Crystal record: Fe6ZnSn (P2/m)

This crystal was built from Fe6ZnSi (P2/m; itself made from Fe3Ga by substitution) by replacing Si by Sn.

We optimised the atoms and lattice with plane-wave PBE in VASP, keeping the symmetry. For comparison we relaxed it with the machine-learned potential MACE-MPA-0.

Computing times, on virtual CPUs of a shared server
Method | k-points | One run
PBE (VASP) | 16×5×8 | 3.9 min on 16 CPUs
TPSS (VASP) | 16×5×8 | 42 min on 16 CPUs
MACE-MPA-0 | n/a | under 1 s on 1 CPU
One run is the wall time to compute the 8-atom cell from scratch, at fixed geometry with those k-points, plus any analysis of its bands, orbitals and charges, which differs between methods.

The density of states is a broadened average over interpolated bands, and can be 20% or more from the value at the Fermi level itself. The spins were started parallel, and another order may lie lower.

The crystal is monoclinic (P2/m). Its primitive cell in fractional coordinates:
a, b, c = 2.682, 7.97, 5.175 Å; α, β, γ = 90°, 104.17°, 90°
Sn 0.5 0 0.5
Fe 0.2495 0.2662 0.7576
Fe 0 0.5 0
Fe 0.2495 0.7338 0.7576
Fe 0.7505 0.2662 0.2424
Fe 0.5 0.5 0.5
Fe 0.7505 0.7338 0.2424
Zn 0 0 0

At 0 K, MACE-MPA-0 finds it unstable, with imaginary vibration at the zone centre (down to 29i cm⁻¹). In PBE it is unstable against its elements.

Property | Method and value
Formation energy (eV/atom) | PBE gives 0.195, MACE-MPA-0 gives 0.196
Spin moment per atom (μB) | PBE gives 1.85
Volume per atom (Å³) | PBE gives 13.40, MACE-MPA-0 gives 13.49
Density of states at E_F (states/eV per atom) | PBE gives 0.70

It has no band gap in PBE, and the states at the Fermi level are mainly Fe d. Local-orbital LDA in the program CP2K disagrees on the volume per atom, giving 12.34 Å³.